Relaxed structures: Ge7Si

One point defect at a time was put into Ge7Si: Si vacancy; Ge vacancy (site 2 of 3). The perfect cell has 32 atoms. Its lattice was held, and the atoms relaxed.

A neutral Si vacancy in Ge7Si (R3), 32-atom cell, relaxed in PBEsol (GPAW):
{"group": "R3", "cell": {"a": 9.752, "c": 23.971}, "sites": [["Ge", "3a", 0, 0, 0.0022], ["Ge", "3a", 0, 0, 0.2989], ["Ge", "3a", 0, 0, 0.5514], ["Ge", "3a", 0, 0, 0.804], ["Ge", "9b", 0.021, 0.2441, 0.0621], ["Ge", "9b", 0.0302, 0.2639, 0.3171], ["Ge", "9b", 0.0358, 0.2708, 0.8151], ["Ge", "9b", 0.0409, 0.2741, 0.5683], ["Ge", "9b", 0.0977, 0.6938, 0.855], ["Ge", "9b", 0.1026, 0.7044, 0.1012], ["Ge", "9b", 0.1035, 0.6951, 0.3533], ["Ge", "9b", 0.1066, 0.6851, 0.6079], ["Si", "3a", 0, 0, 0.1991], ["Si", "3a", 0, 0, 0.4505], ["Si", "3a", 0, 0, 0.7044]]}

A neutral Ge vacancy (site 2 of 3) in Ge7Si (R3), 32-atom cell, relaxed in PBEsol (GPAW):
{"group": "R3", "cell": {"a": 9.752, "c": 23.971}, "sites": [["Ge", "3a", 0, 0, 0.0469], ["Ge", "3a", 0, 0, 0.2982], ["Ge", "3a", 0, 0, 0.55], ["Ge", "9b", 0.0231, 0.2392, 0.8077], ["Ge", "9b", 0.0302, 0.2642, 0.0643], ["Ge", "9b", 0.0369, 0.2728, 0.5606], ["Ge", "9b", 0.0391, 0.2741, 0.3145], ["Ge", "9b", 0.0973, 0.6954, 0.603], ["Ge", "9b", 0.1011, 0.7036, 0.8486], ["Ge", "9b", 0.1028, 0.6944, 0.0997], ["Ge", "9b", 0.114, 0.6878, 0.3557], ["Si", "3a", 0, 0, 0.1972], ["Si", "3a", 0, 0, 0.4503], ["Si", "3a", 0, 0, 0.7488], ["Si", "3a", 0, 0, 0.9472]]}
